Relaxed structures: Nb4As3P

In Nb4As3P, one As atom in 12 (site 2 of 2) was replaced by C or Se. All runs used one cell of 32 atoms, in which the atoms and the lattice relaxed.

C substituting for As (site 2 of 2) in Nb4As3P (C2), 1 in 12, relaxed in r2SCAN:
32
Lattice="5.1177 -1.6904 5.8225 -5.1177 1.6904 5.8225 -6.8272 -6.7725 0" pbc="T T T"
As -0.012 -0.039 0.925
As -3.44 -3.396 0.989
Nb -5.121 -6.772 2.908
Nb -1.707 -3.386 2.932
Nb -1.681 -0.009 2.928
Nb -5.231 -3.235 3.006
P -6.822 -5.079 3.857
As -3.467 -5.05 3.872
P -3.379 -1.691 3.892
As 0.052 -1.721 3.872
Nb -6.817 -3.298 5.677
Nb -3.441 -6.806 5.798
Nb -6.801 -6.737 5.798
Nb -0.009 -3.424 5.799
Nb -3.406 -3.348 5.799
Nb -3.393 -0.02 5.784
As -8.521 -5.042 6.748
As -1.736 -5.085 6.786
As -5.112 -5.034 6.81
As -5.092 -1.685 6.811
As -1.679 -1.686 6.786
As 1.697 -1.737 6.81
Nb -6.851 -5.071 8.75
Nb -3.319 -4.944 8.833
Nb -3.302 -1.845 8.828
Nb -0.096 -1.827 8.833
As -5.121 -6.772 9.654
P -5.153 -3.389 9.715
C -1.707 -3.386 9.728
P -1.71 -0.002 9.679
Nb -1.715 -1.783 11.499
Nb -5.14 -5.061 11.607

C substituting for As (site 2 of 2) in Nb4As3P (C2), 1 in 12, relaxed in PBE:
32
Lattice="5.1379 -1.6956 5.8156 -5.1379 1.6956 5.8156 -6.8545 -6.7942 0" pbc="T T T"
As -0.012 -0.042 0.919
As -3.456 -3.408 0.99
Nb -5.142 -6.794 2.906
Nb -1.714 -3.396 2.934
Nb -1.684 -0.012 2.928
Nb -5.255 -3.242 3.006
P -6.849 -5.094 3.85
As -3.487 -5.062 3.865
P -3.391 -1.696 3.883
As 0.058 -1.73 3.865
Nb -6.843 -3.307 5.671
Nb -6.825 -6.758 5.791
Nb -3.458 -6.829 5.791
Nb -3.418 -3.354 5.792
Nb -0.011 -3.439 5.792
Nb -3.404 -0.021 5.777
As -8.554 -5.056 6.734
As -1.746 -5.103 6.775
As -5.131 -5.046 6.803
As -5.11 -1.689 6.806
As -1.682 -1.69 6.775
As 1.702 -1.747 6.803
Nb -6.882 -5.085 8.744
Nb -3.331 -4.958 8.828
Nb -3.312 -1.855 8.822
Nb -0.098 -1.835 8.828
As -5.142 -6.794 9.636
P -5.176 -3.401 9.699
C -1.714 -3.396 9.718
P -1.718 -0.003 9.666
Nb -1.723 -1.79 11.486
Nb -5.163 -5.076 11.592

Se substituting for As (site 2 of 2) in Nb4As3P (C2), 1 in 12, relaxed in r2SCAN:
32
Lattice="5.1672 -1.707 5.8447 -5.1672 1.707 5.8447 -6.8891 -6.8264 0" pbc="T T T"
As -6.874 -6.825 0.967
As -3.429 -3.413 0.971
Nb -5.163 -3.421 2.945
Nb -1.723 0.002 2.947
Nb -5.167 -6.827 2.959
Nb -1.722 -3.413 2.962
P -6.889 -5.12 3.878
As -3.443 -5.12 3.897
P -3.442 -1.706 3.877
As -0.001 -1.706 3.897
Nb -3.448 -6.866 5.816
Nb -6.885 -6.787 5.816
Nb 0.003 -6.79 5.815
Nb -6.891 -3.455 5.82
Nb -0.003 -3.452 5.819
Nb -3.441 -3.375 5.819
Nb 3.446 -3.372 5.82
Nb -3.447 -0.037 5.815
As -8.627 -5.121 6.811
As -5.15 -5.118 6.809
As -1.738 -5.128 6.804
As -5.182 -1.706 6.816
As -1.707 -1.699 6.804
As 1.706 -1.708 6.809
Nb -6.888 -5.121 8.792
Nb -3.448 -5.128 8.798
Nb -3.448 -1.698 8.79
Nb 0.004 -1.699 8.798
As -5.167 -6.827 9.74
P -5.17 -3.414 9.722
Se -1.722 -3.413 9.739
P -1.722 0 9.722

Se substituting for As (site 2 of 2) in Nb4As3P (C2), 1 in 12, relaxed in PBE:
32
Lattice="5.1807 -1.7145 5.8388 -5.1807 1.7145 5.8388 -6.9076 -6.8579 0" pbc="T T T"
As -6.89 -6.857 0.963
As -3.437 -3.429 0.97
Nb -5.179 -3.435 2.945
Nb -1.727 0.001 2.945
Nb -5.181 -6.858 2.958
Nb -1.727 -3.429 2.962
P -6.908 -5.144 3.871
As -3.453 -5.144 3.893
P -3.449 -1.713 3.87
As -0.001 -1.714 3.893
Nb -3.458 -6.901 5.812
Nb -6.903 -6.815 5.812
Nb 0.003 -6.819 5.81
Nb -6.909 -3.471 5.815
Nb -0.004 -3.471 5.815
Nb -3.45 -3.387 5.815
Nb 3.455 -3.387 5.815
Nb -3.456 -0.039 5.81
As -1.745 -5.153 6.794
As -8.652 -5.144 6.802
As -5.162 -5.141 6.8
As -5.197 -1.714 6.809
As -1.708 -1.705 6.794
As 1.708 -1.717 6.8
Nb -6.907 -5.144 8.784
Nb -3.456 -5.149 8.792
Nb -3.455 -1.709 8.784
Nb 0.002 -1.709 8.792
As -5.181 -6.858 9.729
P -5.185 -3.43 9.709
Se -1.727 -3.429 9.729
P -1.726 0 9.709
